Relaxed structures: CrP

Biaxial strain was applied to CrP in the (100) plane. Positive strain is tensile. The atoms and the rest of the lattice relaxed, so that the only stress is the imposed one.

CrP (Pnma), relaxed in RPBE (SIESTA):
{"group": "Pnma", "cell": {"a": 5.37, "b": 3.091, "c": 5.984}, "sites": [["Cr", "4c", 0.0085, 0.25, 0.1898], ["P", "4c", 0.1834, 0.25, 0.5651]]}

CrP (Pnma), -1.5% biaxial strain in the (100) plane, relaxed in PBE (Quantum ESPRESSO):
{"group": "Pnma", "cell": {"a": 5.392, "b": 3.017, "c": 5.853}, "sites": [["Cr", "4c", 0.0095, 0.25, 0.1888], ["P", "4c", 0.1828, 0.25, 0.5644]]}

CrP (Pnma), -1.5% biaxial strain in the (100) plane, relaxed in RPBE (SIESTA):
{"group": "Pnma", "cell": {"a": 5.43, "b": 3.044, "c": 5.894}, "sites": [["Cr", "4c", 0.0094, 0.25, 0.1887], ["P", "4c", 0.1833, 0.25, 0.5646]]}

CrP (Pnma), -3% biaxial strain in the (100) plane, relaxed in PBE (Quantum ESPRESSO):
{"group": "Pnma", "cell": {"a": 5.456, "b": 2.971, "c": 5.764}, "sites": [["Cr", "4c", 0.0103, 0.25, 0.1878], ["P", "4c", 0.1832, 0.25, 0.564]]}

CrP (Pnma), -3% biaxial strain in the (100) plane, relaxed in RPBE (SIESTA):
{"group": "Pnma", "cell": {"a": 5.497, "b": 2.998, "c": 5.804}, "sites": [["Cr", "4c", 0.0102, 0.25, 0.1878], ["P", "4c", 0.1836, 0.25, 0.5642]]}

CrP (Pnma), -4.5% biaxial strain in the (100) plane, relaxed in PBE (Quantum ESPRESSO):
{"group": "Pnma", "cell": {"a": 5.53, "b": 2.925, "c": 5.675}, "sites": [["Cr", "4c", 0.0109, 0.25, 0.1871], ["P", "4c", 0.1842, 0.25, 0.5637]]}

CrP (Pnma), -4.5% biaxial strain in the (100) plane, relaxed in r2SCAN (GPAW):
{"group": "Pnma", "cell": {"a": 5.516, "b": 2.929, "c": 5.635}, "sites": [["Cr", "4c", 0.0111, 0.25, 0.186], ["P", "4c", 0.1842, 0.25, 0.5655]]}

CrP (Pnma), -4.5% biaxial strain in the (100) plane, relaxed in RPBE (SIESTA):
{"group": "Pnma", "cell": {"a": 5.576, "b": 2.952, "c": 5.715}, "sites": [["Cr", "4c", 0.0108, 0.25, 0.1872], ["P", "4c", 0.1848, 0.25, 0.5639]]}

CrP (Pnma), -4.5% biaxial strain in the (100) plane, other dimensions held, relaxed in PBE (Quantum ESPRESSO):
{"group": "Pnma", "cell": {"a": 5.331, "b": 2.925, "c": 5.675}, "sites": [["Cr", "4c", 0.0107, 0.25, 0.1867], ["P", "4c", 0.1796, 0.25, 0.5632]]}

CrP (Pnma), -4.5% biaxial strain in the (100) plane, other dimensions held, relaxed in RPBE (SIESTA):
{"group": "Pnma", "cell": {"a": 5.37, "b": 2.952, "c": 5.715}, "sites": [["Cr", "4c", 0.0108, 0.25, 0.1867], ["P", "4c", 0.1796, 0.25, 0.5633]]}
